Relaxed structures: CaMoO4

In CaMoO4, one Ca atom in 8 was replaced by Rh or Ir. All runs used one cell of 48 atoms, in which the atoms and the lattice relaxed.

Rh substituting for Ca in CaMoO4 (I41/a), 1 in 8, spin-polarized, relaxed in HSE06:
{"group": "I-4", "cell": {"a": 7.398, "c": 22.721}, "sites": [["Ca", "2a", 0, 0, 0], ["Ca", "2b", 0, 0, 0.5], ["Ca", "2c", 0, 0.5, 0.25], ["Ca", "8g", 0.2485, 0.7504, 0.6259], ["Mo", "4e", 0, 0, 0.2491], ["Mo", "4f", 0, 0.5, 0.5003], ["Mo", "8g", 0.2482, 0.7487, 0.8724], ["O", "8g", 0.0434, 0.1942, 0.2917], ["O", "8g", 0.0439, 0.1962, 0.7929], ["O", "8g", 0.0496, 0.6946, 0.5421], ["O", "8g", 0.0496, 0.6933, 0.0419], ["O", "8g", 0.0534, 0.2961, 0.1679], ["O", "8g", 0.0541, 0.2993, 0.6704], ["O", "8g", 0.0572, 0.7955, 0.916], ["O", "8g", 0.0594, 0.7998, 0.4151], ["Rh", "2d", 0, 0.5, 0.75]]}

Rh substituting for Ca in CaMoO4 (I41/a), 1 in 8, spin-polarized, relaxed in PBEsol:
{"group": "I-4", "cell": {"a": 7.342, "c": 22.364}, "sites": [["Ca", "2a", 0, 0, 0], ["Ca", "2b", 0, 0, 0.5], ["Ca", "2c", 0, 0.5, 0.25], ["Ca", "8g", 0.248, 0.751, 0.626], ["Mo", "4e", 0, 0, 0.2486], ["Mo", "4f", 0, 0.5, 0.5006], ["Mo", "8g", 0.2467, 0.7481, 0.8712], ["O", "8g", 0.0384, 0.1977, 0.2928], ["O", "8g", 0.039, 0.202, 0.7941], ["O", "8g", 0.0479, 0.2918, 0.1694], ["O", "8g", 0.0483, 0.6991, 0.5431], ["O", "8g", 0.0484, 0.6964, 0.0429], ["O", "8g", 0.0486, 0.2993, 0.6726], ["O", "8g", 0.0538, 0.7924, 0.9169], ["O", "8g", 0.0578, 0.7983, 0.4152], ["Rh", "2d", 0, 0.5, 0.75]]}

Rh substituting for Ca in CaMoO4 (I41/a), 1 in 8, spin-polarized, relaxed in r2SCAN:
{"group": "I-4", "cell": {"a": 7.375, "c": 22.573}, "sites": [["Ca", "2a", 0, 0, 0], ["Ca", "2b", 0, 0, 0.5], ["Ca", "2c", 0, 0.5, 0.25], ["Ca", "8g", 0.2484, 0.7506, 0.6258], ["Mo", "4e", 0, 0, 0.249], ["Mo", "4f", 0, 0.5, 0.5004], ["Mo", "8g", 0.2478, 0.7487, 0.8723], ["O", "8g", 0.0411, 0.1968, 0.2923], ["O", "8g", 0.0413, 0.1997, 0.7935], ["O", "8g", 0.0478, 0.6976, 0.5427], ["O", "8g", 0.0479, 0.6959, 0.0425], ["O", "8g", 0.0502, 0.2937, 0.1685], ["O", "8g", 0.0509, 0.2979, 0.671], ["O", "8g", 0.0544, 0.7936, 0.9167], ["O", "8g", 0.057, 0.7979, 0.4156], ["Rh", "2d", 0, 0.5, 0.75]]}

Rh substituting for Ca in CaMoO4 (I41/a), 1 in 8, spin-polarized, relaxed in r2SCAN+rVV10:
{"group": "I-4", "cell": {"a": 7.341, "c": 22.424}, "sites": [["Ca", "2a", 0, 0, 0], ["Ca", "2b", 0, 0, 0.5], ["Ca", "2c", 0, 0.5, 0.25], ["Ca", "8g", 0.2484, 0.7507, 0.6258], ["Mo", "4e", 0, 0, 0.2489], ["Mo", "4f", 0, 0.5, 0.5003], ["Mo", "8g", 0.2477, 0.7486, 0.8723], ["O", "8g", 0.0398, 0.1978, 0.2925], ["O", "8g", 0.0401, 0.2012, 0.7938], ["O", "8g", 0.0468, 0.6988, 0.5429], ["O", "8g", 0.047, 0.697, 0.0428], ["O", "8g", 0.049, 0.2923, 0.1688], ["O", "8g", 0.0494, 0.297, 0.6713], ["O", "8g", 0.0532, 0.7925, 0.917], ["O", "8g", 0.056, 0.7968, 0.4159], ["Rh", "2d", 0, 0.5, 0.75]]}

Ir substituting for Ca in CaMoO4 (I41/a), 1 in 8, spin-polarized, relaxed in HSE06:
{"group": "I-4", "cell": {"a": 7.408, "c": 22.682}, "sites": [["Ca", "2a", 0, 0, 0], ["Ca", "2b", 0, 0, 0.5], ["Ca", "2c", 0, 0.5, 0.25], ["Ca", "8g", 0.2485, 0.7513, 0.626], ["Ir", "2d", 0, 0.5, 0.75], ["Mo", "4e", 0, 0, 0.2488], ["Mo", "4f", 0, 0.5, 0.5006], ["Mo", "8g", 0.2477, 0.7483, 0.8721], ["O", "8g", 0.0431, 0.1943, 0.2914], ["O", "8g", 0.0434, 0.1945, 0.794], ["O", "8g", 0.05, 0.6926, 0.0418], ["O", "8g", 0.05, 0.6948, 0.5423], ["O", "8g", 0.0534, 0.2969, 0.1677], ["O", "8g", 0.0538, 0.3003, 0.6712], ["O", "8g", 0.0577, 0.795, 0.9161], ["O", "8g", 0.0603, 0.8009, 0.4148]]}

Ir substituting for Ca in CaMoO4 (I41/a), 1 in 8, spin-polarized, relaxed in PBEsol:
{"group": "I-4", "cell": {"a": 7.343, "c": 22.313}, "sites": [["Ca", "2a", 0, 0, 0], ["Ca", "2b", 0, 0, 0.5], ["Ca", "2c", 0, 0.5, 0.25], ["Ca", "8g", 0.2479, 0.2481, 0.3739], ["Ir", "2d", 0, 0.5, 0.75], ["Mo", "4e", 0, 0, 0.2482], ["Mo", "4f", 0, 0.5, 0.5009], ["Mo", "8g", 0.2456, 0.7475, 0.8706], ["O", "8g", 0.0368, 0.1976, 0.2927], ["O", "8g", 0.0381, 0.2029, 0.7947], ["O", "8g", 0.0474, 0.2909, 0.1696], ["O", "8g", 0.0474, 0.3021, 0.6738], ["O", "8g", 0.0488, 0.6959, 0.0428], ["O", "8g", 0.0489, 0.6994, 0.5433], ["O", "8g", 0.0539, 0.7916, 0.9168], ["O", "8g", 0.0591, 0.7994, 0.4147]]}

Ir substituting for Ca in CaMoO4 (I41/a), 1 in 8, spin-polarized, relaxed in r2SCAN:
{"group": "I-4", "cell": {"a": 7.381, "c": 22.54}, "sites": [["Ca", "2a", 0, 0, 0], ["Ca", "2b", 0, 0, 0.5], ["Ca", "2c", 0, 0.5, 0.25], ["Ca", "8g", 0.2484, 0.7515, 0.6259], ["Ir", "2d", 0, 0.5, 0.75], ["Mo", "4e", 0, 0, 0.2487], ["Mo", "4f", 0, 0.5, 0.5006], ["Mo", "8g", 0.2473, 0.7484, 0.872], ["O", "8g", 0.0405, 0.1967, 0.2921], ["O", "8g", 0.0409, 0.1991, 0.7942], ["O", "8g", 0.0482, 0.6977, 0.5428], ["O", "8g", 0.0482, 0.6954, 0.0424], ["O", "8g", 0.0501, 0.2939, 0.1684], ["O", "8g", 0.0505, 0.2993, 0.6717], ["O", "8g", 0.0547, 0.7932, 0.9168], ["O", "8g", 0.0578, 0.7988, 0.4153]]}

Ir substituting for Ca in CaMoO4 (I41/a), 1 in 8, spin-polarized, relaxed in r2SCAN+rVV10:
{"group": "I-4", "cell": {"a": 7.345, "c": 22.394}, "sites": [["Ca", "2a", 0, 0, 0], ["Ca", "2b", 0, 0, 0.5], ["Ca", "2c", 0, 0.5, 0.25], ["Ca", "8g", 0.2484, 0.7516, 0.6258], ["Ir", "2d", 0, 0.5, 0.75], ["Mo", "4e", 0, 0, 0.2486], ["Mo", "4f", 0, 0.5, 0.5006], ["Mo", "8g", 0.2473, 0.7484, 0.872], ["O", "8g", 0.0393, 0.1978, 0.2924], ["O", "8g", 0.0397, 0.2009, 0.7944], ["O", "8g", 0.0471, 0.6989, 0.5431], ["O", "8g", 0.0472, 0.6966, 0.0427], ["O", "8g", 0.0488, 0.2924, 0.1688], ["O", "8g", 0.0492, 0.2982, 0.6719], ["O", "8g", 0.0534, 0.7921, 0.9171], ["O", "8g", 0.0566, 0.7976, 0.4157]]}
